Relaxed structures: ZrSiO4

In ZrSiO4, every Zr atom was replaced by Ti, Sn or Hf. Each began in the structure of ZrSiO4, and the atoms and the lattice relaxed within its symmetry.

TiSiO4 (F-43m), held on the lattice of ZrSiO4, relaxed in PBEsol (VASP):
{"group": "F-43m", "cell": {"a": 8.252}, "sites": [["O", "16e", 0.1184, 0.1184, 0.6184], ["Si", "4b", 0, 0, 0.5], ["Ti", "4d", 0.25, 0.25, 0.75]]}
